Relaxed structures: K2S3

Biaxial strain was applied to K2S3 in the (001) plane. Positive strain is tensile. The atoms and the rest of the lattice relaxed, so that the only stress is the imposed one.

K2S3 (Cmc21), relaxed in r2SCAN+D3(BJ)-ATM (our DFT code):
{"group": "Cmc2_1", "cell": {"a": 7.263, "b": 9.931, "c": 7.341}, "sites": [["K", "4a", 0, 0.1054, 0.8866], ["K", "4a", 0, 0.4223, 0.659], ["S", "4a", 0, 0.2035, 0.3414], ["S", "8b", 0.2299, 0.1583, 0.5018]]}

K2S3 (Cmc21), relaxed in WC (SIESTA):
{"group": "Cmc2_1", "cell": {"a": 7.142, "b": 10.079, "c": 7.286}, "sites": [["K", "4a", 0, 0.1007, 0.1158], ["K", "4a", 0, 0.4179, 0.3406], ["S", "4a", 0, 0.2044, 0.662], ["S", "8b", 0.2369, 0.1621, 0.4955]]}

K2S3 (Cmc21), -3% biaxial strain in the (001) plane, relaxed in PBEsol (our DFT code):
{"group": "Cmc2_1", "cell": {"a": 6.949, "b": 9.702, "c": 7.51}, "sites": [["K", "4a", 0, 0.0971, 0.1279], ["K", "4a", 0, 0.4248, 0.3331], ["S", "4a", 0, 0.2124, 0.6555], ["S", "8b", 0.239, 0.1663, 0.4964]]}

K2S3 (Cmc21), -3% biaxial strain in the (001) plane, relaxed in r2SCAN+D3(BJ)-ATM (our DFT code):
{"group": "Cmc2_1", "cell": {"a": 7.044, "b": 9.632, "c": 7.59}, "sites": [["K", "4a", 0, 0.0998, 0.8711], ["K", "4a", 0, 0.428, 0.6687], ["S", "4a", 0, 0.2131, 0.3467], ["S", "8b", 0.2352, 0.1644, 0.5021]]}

K2S3 (Cmc21), -3% biaxial strain in the (001) plane, relaxed in WC (SIESTA):
{"group": "Cmc2_1", "cell": {"a": 6.928, "b": 9.774, "c": 7.503}, "sites": [["K", "4a", 0, 0.0961, 0.871], ["K", "4a", 0, 0.4235, 0.6678], ["S", "4a", 0, 0.2126, 0.3424], ["S", "8b", 0.2424, 0.1674, 0.5048]]}

K2S3 (Cmc21), -1.5% biaxial strain in the (001) plane, relaxed in PBEsol (our DFT code):
{"group": "Cmc2_1", "cell": {"a": 7.056, "b": 9.852, "c": 7.381}, "sites": [["K", "4a", 0, 0.1001, 0.1196], ["K", "4a", 0, 0.4218, 0.3379], ["S", "4a", 0, 0.2076, 0.6586], ["S", "8b", 0.2361, 0.1632, 0.4966]]}

K2S3 (Cmc21), -1.5% biaxial strain in the (001) plane, relaxed in r2SCAN+D3(BJ)-ATM (our DFT code):
{"group": "Cmc2_1", "cell": {"a": 7.153, "b": 9.78, "c": 7.446}, "sites": [["K", "4a", 0, 0.1031, 0.1197], ["K", "4a", 0, 0.4252, 0.3365], ["S", "4a", 0, 0.2078, 0.6568], ["S", "8b", 0.2323, 0.161, 0.4981]]}

K2S3 (Cmc21), -1.5% biaxial strain in the (001) plane, relaxed in WC (SIESTA):
{"group": "Cmc2_1", "cell": {"a": 7.035, "b": 9.926, "c": 7.382}, "sites": [["K", "4a", 0, 0.0986, 0.1215], ["K", "4a", 0, 0.4208, 0.3366], ["S", "4a", 0, 0.2082, 0.6604], ["S", "8b", 0.2395, 0.1646, 0.4954]]}

K2S3 (Cmc21), +1.5% biaxial strain in the (001) plane, relaxed in PBEsol (our DFT code):
{"group": "Cmc2_1", "cell": {"a": 7.271, "b": 10.152, "c": 7.21}, "sites": [["K", "4a", 0, 0.1038, 0.8902], ["K", "4a", 0, 0.4157, 0.6546], ["S", "4a", 0, 0.2002, 0.3391], ["S", "8b", 0.2311, 0.1584, 0.5034]]}

K2S3 (Cmc21), +1.5% biaxial strain in the (001) plane, relaxed in r2SCAN+D3(BJ)-ATM (our DFT code):
{"group": "Cmc2_1", "cell": {"a": 7.371, "b": 10.078, "c": 7.262}, "sites": [["K", "4a", 0, 0.107, 0.109], ["K", "4a", 0, 0.4195, 0.3446], ["S", "4a", 0, 0.2, 0.6595], ["S", "8b", 0.2276, 0.1562, 0.4981]]}

K2S3 (Cmc21), +1.5% biaxial strain in the (001) plane, relaxed in WC (SIESTA):
{"group": "Cmc2_1", "cell": {"a": 7.249, "b": 10.228, "c": 7.209}, "sites": [["K", "4a", 0, 0.1022, 0.8879], ["K", "4a", 0, 0.4151, 0.6562], ["S", "4a", 0, 0.2014, 0.3374], ["S", "8b", 0.2345, 0.1601, 0.5046]]}

K2S3 (Cmc21), +3% biaxial strain in the (001) plane, relaxed in PBEsol (our DFT code):
{"group": "Cmc2_1", "cell": {"a": 7.379, "b": 10.302, "c": 7.148}, "sites": [["K", "4a", 0, 0.1048, 0.1072], ["K", "4a", 0, 0.4123, 0.3481], ["S", "4a", 0, 0.1974, 0.6611], ["S", "8b", 0.2287, 0.1565, 0.4965]]}

K2S3 (Cmc21), +3% biaxial strain in the (001) plane, relaxed in r2SCAN+D3(BJ)-ATM (our DFT code):
{"group": "Cmc2_1", "cell": {"a": 7.48, "b": 10.227, "c": 7.197}, "sites": [["K", "4a", 0, 0.1081, 0.1065], ["K", "4a", 0, 0.4164, 0.3476], ["S", "4a", 0, 0.197, 0.6596], ["S", "8b", 0.2255, 0.1543, 0.4978]]}

K2S3 (Cmc21), +3% biaxial strain in the (001) plane, relaxed in WC (SIESTA):
{"group": "Cmc2_1", "cell": {"a": 7.356, "b": 10.379, "c": 7.144}, "sites": [["K", "4a", 0, 0.1032, 0.1091], ["K", "4a", 0, 0.4119, 0.3465], ["S", "4a", 0, 0.1987, 0.663], ["S", "8b", 0.2321, 0.1582, 0.4954]]}

K2S3 (Cmc21), +3% biaxial strain in the (001) plane, other dimensions held, relaxed in PBEsol (our DFT code):
{"group": "Cmc2_1", "cell": {"a": 7.379, "b": 10.302, "c": 7.285}, "sites": [["K", "4a", 0, 0.1048, 0.1079], ["K", "4a", 0, 0.412, 0.3472], ["S", "4a", 0, 0.1975, 0.6592], ["S", "8b", 0.2286, 0.1569, 0.4975]]}

K2S3 (Cmc21), +3% biaxial strain in the (001) plane, other dimensions held, relaxed in r2SCAN+D3(BJ)-ATM (our DFT code):
{"group": "Cmc2_1", "cell": {"a": 7.48, "b": 10.227, "c": 7.342}, "sites": [["K", "4a", 0, 0.108, 0.1073], ["K", "4a", 0, 0.4163, 0.3468], ["S", "4a", 0, 0.1972, 0.6577], ["S", "8b", 0.2253, 0.1548, 0.4988]]}

K2S3 (Cmc21), +3% biaxial strain in the (001) plane, other dimensions held, relaxed in WC (SIESTA):
{"group": "Cmc2_1", "cell": {"a": 7.356, "b": 10.379, "c": 7.287}, "sites": [["K", "4a", 0, 0.1031, 0.1104], ["K", "4a", 0, 0.4116, 0.3452], ["S", "4a", 0, 0.1989, 0.661], ["S", "8b", 0.2321, 0.1588, 0.4964]]}
